Relaxed structures: PdZn3

Films of PdZn3 with (111) faces were cut to different thicknesses. Each has the bulk's composition, and bare surfaces. The in-plane lattice was held at the bulk's, and all atoms relaxed.

PdZn3 (Pm-3m), relaxed in r2SCAN (VASP):
{"group": "Pm-3m", "cell": {"a": 3.819}, "sites": [["Pd", "1a", 0, 0, 0], ["Zn", "3c", 0, 0.5, 0.5]]}

PdZn3 (Pm-3m), relaxed in PBEsol (VASP):
{"group": "Pm-3m", "cell": {"a": 3.798}, "sites": [["Pd", "1a", 0, 0, 0], ["Zn", "3c", 0, 0.5, 0.5]]}

PdZn3 (Pm-3m), relaxed in OFR2 (VASP):
{"group": "Pm-3m", "cell": {"a": 3.796}, "sites": [["Pd", "1a", 0, 0, 0], ["Zn", "3c", 0, 0.5, 0.5]]}

The (111) surface of PdZn3 (Pm-3m), 4.4 Å film, relaxed in r2SCAN (VASP):
8
Lattice="5.4005 0 0 -2.7002 4.6769 0 0 0 15.1929" pbc="T T F"
Zn 0 1.52 6.324
Zn -1.384 3.917 6.324
Zn 1.384 3.917 6.324
Pd 2.7 1.559 6.783
Pd 0 3.118 8.41
Zn 1.316 0.76 8.869
Zn 4.084 0.76 8.869
Zn 2.7 3.157 8.869

The (111) surface of PdZn3 (Pm-3m), 4.4 Å film, relaxed in PBEsol (VASP):
8
Lattice="5.3715 0 0 -2.6857 4.6518 0 0 0 15.1929" pbc="T T F"
Zn 0 1.515 6.337
Zn -1.374 3.895 6.337
Zn 1.374 3.895 6.337
Pd 2.686 1.551 6.763
Pd 0 3.101 8.43
Zn 1.312 0.757 8.856
Zn 4.06 0.757 8.856
Zn 2.686 3.137 8.856

The (111) surface of PdZn3 (Pm-3m), 4.4 Å film, relaxed in OFR2 (VASP):
8
Lattice="5.3679 0 0 -2.684 4.6488 0 0 0 15.1929" pbc="T T F"
Zn 0 1.512 6.322
Zn -1.375 3.893 6.322
Zn 1.375 3.893 6.322
Pd 2.684 1.55 6.779
Pd 0 3.099 8.414
Zn 1.309 0.756 8.871
Zn 4.059 0.756 8.871
Zn 2.684 3.137 8.871

The (111) surface of PdZn3 (Pm-3m), 6.6 Å film, relaxed in r2SCAN (VASP):
12
Lattice="5.4005 0 0 -2.7002 4.6769 0 0 0 17.3858" pbc="T T F"
Zn 0 1.564 6.326
Zn -1.346 3.895 6.326
Zn 1.346 3.895 6.326
Pd 2.7 1.559 6.634
Zn 1.35 0.779 8.693
Zn 4.05 0.779 8.693
Pd 0 3.118 8.693
Zn 2.7 3.118 8.693
Pd 0 0 10.752
Zn -1.346 2.341 11.06
Zn 1.346 2.341 11.06
Zn 0 4.672 11.06

The (111) surface of PdZn3 (Pm-3m), 6.6 Å film, relaxed in PBEsol (VASP):
12
Lattice="5.3715 0 0 -2.6857 4.6518 0 0 0 17.3858" pbc="T T F"
Zn 0 1.558 6.351
Zn -1.337 3.873 6.351
Zn 1.337 3.873 6.351
Pd 2.686 1.551 6.642
Zn 1.343 0.775 8.693
Zn 4.029 0.775 8.693
Pd 0 3.101 8.693
Zn 2.686 3.101 8.693
Pd 0 0 10.744
Zn -1.337 2.329 11.035
Zn 1.337 2.329 11.035
Zn 0 4.645 11.035

The (111) surface of PdZn3 (Pm-3m), 6.6 Å film, relaxed in OFR2 (VASP):
12
Lattice="5.3679 0 0 -2.684 4.6488 0 0 0 17.3858" pbc="T T F"
Zn 0 1.559 6.349
Zn -1.334 3.869 6.349
Zn 1.334 3.869 6.349
Pd 2.684 1.55 6.647
Zn 1.342 0.775 8.693
Zn 4.026 0.775 8.693
Pd 0 3.099 8.693
Zn 2.684 3.099 8.693
Pd 0 0 10.739
Zn -1.334 2.329 11.036
Zn 1.334 2.329 11.036
Zn 0 4.64 11.036

The (111) surface of PdZn3 (Pm-3m), 8.8 Å film, relaxed in r2SCAN (VASP):
16
Lattice="5.4005 0 0 -2.7002 4.6769 0 0 0 19.5787" pbc="T T F"
Zn 0 1.564 6.377
Zn -1.346 3.895 6.377
Zn 1.346 3.895 6.377
Pd 2.7 1.559 6.602
Zn 1.347 0.778 8.671
Zn 4.053 0.778 8.671
Zn 2.7 3.121 8.671
Pd 0 3.118 8.753
Pd 0 0 10.826
Zn -1.347 2.34 10.908
Zn 1.347 2.34 10.908
Zn 0 4.674 10.908
Pd 2.7 1.559 12.977
Zn 0 1.554 13.201
Zn -1.354 3.9 13.201
Zn 1.354 3.9 13.201

The (111) surface of PdZn3 (Pm-3m), 8.8 Å film, relaxed in PBEsol (VASP):
16
Lattice="5.3715 0 0 -2.6857 4.6518 0 0 0 19.5787" pbc="T T F"
Zn 0 1.551 6.393
Zn -1.343 3.876 6.393
Zn 1.343 3.876 6.393
Pd 2.686 1.551 6.63
Zn 1.334 0.77 8.69
Zn 4.037 0.77 8.69
Pd 0 3.101 8.722
Zn 2.686 3.111 8.69
Pd 0 0 10.857
Zn -1.334 2.331 10.889
Zn 1.334 2.331 10.889
Zn 0 4.642 10.889
Pd 2.686 1.551 12.949
Zn 0 1.55 13.186
Zn -1.343 3.877 13.186
Zn 1.343 3.877 13.186

The (111) surface of PdZn3 (Pm-3m), 8.8 Å film, relaxed in OFR2 (VASP):
16
Lattice="5.3679 0 0 -2.684 4.6488 0 0 0 19.5787" pbc="T T F"
Zn 0 1.547 6.397
Zn -1.344 3.875 6.397
Zn 1.344 3.875 6.397
Pd 2.684 1.55 6.635
Zn 1.334 0.77 8.696
Zn 4.034 0.77 8.696
Pd 0 3.099 8.719
Zn 2.684 3.108 8.696
Pd 0 0 10.86
Zn -1.334 2.329 10.883
Zn 1.334 2.329 10.883
Zn 0 4.64 10.883
Pd 2.684 1.55 12.944
Zn 0 1.552 13.182
Zn -1.34 3.873 13.182
Zn 1.34 3.873 13.182
